Tetragonal LiCuGa2Se4 from first principles

This crystal was modelled from LiCuAl2Se4 (I-42m) by replacing Al by Ga.

How was it computed?
HSE06: hybrid DFT (our DFT code), gave the structure
r2SCAN: meta-GGA DFT (our DFT code), relaxed for itself
PET-OMat-S: machine-learned potential, relaxed for itself
OFR2: meta-GGA DFT (VASP), relaxed for itself

Computing times, on virtual CPUs of a shared AMD EPYC server
Method | k-points | One run
HSE06 (our DFT code) | 4×4×4 | 74 s on 2 CPUs
r2SCAN (our DFT code) | 7×7×7 | 92 s on 1 CPU
OFR2 (VASP) | 7×7×7 | not given
MS2 (GPAW) | 7×7×7 | not given
sX-LDA (VASP) | 3×3×3 | not given
PET-OMat-S | n/a | under 1 s on 1 CPU
One run is the wall time to compute the 8-atom cell from scratch, at fixed geometry with those k-points, plus any analysis of its bands, orbitals and charges, which differs between methods. Semilocal runs correct the energies, forces and stresses of HSE06 (our DFT code) and sX-LDA (VASP) for a coarse k-mesh, and a single run's time leaves them out.

OFR2 is an orbital-free form of r2SCAN, made for metals, which takes the density's Laplacian in place of the kinetic energy density. OFR2 typically makes a semiconductor's gap 1.0 eV too narrow.

What does the calculation predict?
Band gap (eV): HSE06 gives 1.60, r2SCAN gives 0.89, OFR2 gives 0.72
Formation energy (eV/atom): HSE06 gives −0.821, r2SCAN gives −0.797, PET-OMat-S gives −0.678, OFR2 gives −0.715
Volume per atom (Å³): HSE06 gives 22.52, r2SCAN gives 22.30, PET-OMat-S gives 23.04, OFR2 gives 21.84
Bulk modulus (GPa): PET-OMat-S gives 48
Harmonic-mean electron mass (m_e): r2SCAN gives 0.150
Harmonic-mean hole mass (m_e): r2SCAN gives 0.47
Shear modulus (GPa): PET-OMat-S gives 23

In HSE06 the gap is direct.

What is known of its stability?
At 0 K, HSE06 finds no imaginary vibration at the zone centre.

Where are the atoms?
data_LiCuGa2Se4
_symmetry_space_group_name_H-M 'I-42m'
_symmetry_Int_Tables_number 121
_cell_length_a 5.545
_cell_length_b 5.545
_cell_length_c 11.723
_cell_angle_alpha 90
_cell_angle_beta 90
_cell_angle_gamma 90
loop_
_atom_site_label
_atom_site_fract_x
_atom_site_fract_y
_atom_site_fract_z
Li1 0 0 0
Ga1 0 0.5 0.25
Cu1 0 0 0.5
Se1 0.2535 0.2535 0.1269

Li has 4 Se at 2.48 Å; Ga has 4 Se at 2.43 Å; Cu has 4 Se at 2.44 Å.